Relaxed structures: Bi2Se3

In Bi2Se3, every Bi atom was replaced by As, In or Sb. Each began in the structure of Bi2Se3, and the atoms and the lattice relaxed within its symmetry.

As2Se3 (R-3m), relaxed in PBE+D3(BJ) (VASP):
{"group": "R-3m", "cell": {"a": 3.772, "c": 27.254}, "sites": [["As", "6c", 0, 0, 0.3971], ["Se", "3a", 0, 0, 0], ["Se", "6c", 0, 0, 0.2157]]}
